Relaxed structures: SrTiO3

Biaxial strain was applied to SrTiO3 in the (001) plane. Positive strain is tensile. The atoms and the rest of the lattice relaxed, so that the only stress is the imposed one.

SrTiO3 (I4/m), relaxed in PBEsol (Quantum ESPRESSO):
{"group": "I4/m", "cell": {"a": 12.211, "c": 3.719}, "sites": [["O", "8h", 0.0264, 0.6095, 0.5], ["O", "8h", 0.0327, 0.2093, 0], ["O", "8h", 0.1626, 0.7037, 0], ["Sr", "8h", 0.1514, 0.8383, 0.5], ["Ti", "8h", 0.0249, 0.6529, 0]]}

SrTiO3 (I4/m), -2% biaxial strain in the (001) plane, relaxed in PBEsol (Quantum ESPRESSO):
{"group": "I4/m", "cell": {"a": 11.966, "c": 3.761}, "sites": [["O", "8h", 0.0261, 0.6108, 0.5], ["O", "8h", 0.0336, 0.2062, 0], ["O", "8h", 0.1633, 0.7024, 0], ["Sr", "8h", 0.1472, 0.8365, 0.5], ["Ti", "8h", 0.0224, 0.6526, 0]]}

SrTiO3 (I4/m), -1% biaxial strain in the (001) plane, relaxed in PBEsol (Quantum ESPRESSO):
{"group": "I4/m", "cell": {"a": 12.088, "c": 3.74}, "sites": [["O", "8h", 0.0262, 0.6101, 0.5], ["O", "8h", 0.0331, 0.2078, 0], ["O", "8h", 0.1629, 0.703, 0], ["Sr", "8h", 0.1492, 0.8374, 0.5], ["Ti", "8h", 0.0236, 0.6527, 0]]}

SrTiO3 (I4/m), +1% biaxial strain in the (001) plane, relaxed in PBEsol (Quantum ESPRESSO):
{"group": "I4/m", "cell": {"a": 12.333, "c": 3.701}, "sites": [["O", "8h", 0.0261, 0.6092, 0.5], ["O", "8h", 0.0325, 0.2109, 0], ["O", "8h", 0.1622, 0.7047, 0], ["Sr", "8h", 0.1537, 0.8393, 0.5], ["Ti", "8h", 0.0262, 0.6532, 0]]}

SrTiO3 (I4/m), +2% biaxial strain in the (001) plane, relaxed in PBEsol (Quantum ESPRESSO):
{"group": "I4/m", "cell": {"a": 12.455, "c": 3.683}, "sites": [["O", "8h", 0.0257, 0.6091, 0.5], ["O", "8h", 0.0325, 0.2125, 0], ["O", "8h", 0.1617, 0.706, 0], ["Sr", "8h", 0.1562, 0.8404, 0.5], ["Ti", "8h", 0.0275, 0.6536, 0]]}

SrTiO3 (I4/m), +2% biaxial strain in the (001) plane, other dimensions held, relaxed in PBEsol (Quantum ESPRESSO):
{"group": "I4/m", "cell": {"a": 12.455, "c": 3.719}, "sites": [["O", "8h", 0.026, 0.6092, 0.5], ["O", "8h", 0.0348, 0.2145, 0], ["O", "8h", 0.1608, 0.7066, 0], ["Sr", "8h", 0.1574, 0.8396, 0.5], ["Ti", "8h", 0.0268, 0.6527, 0]]}
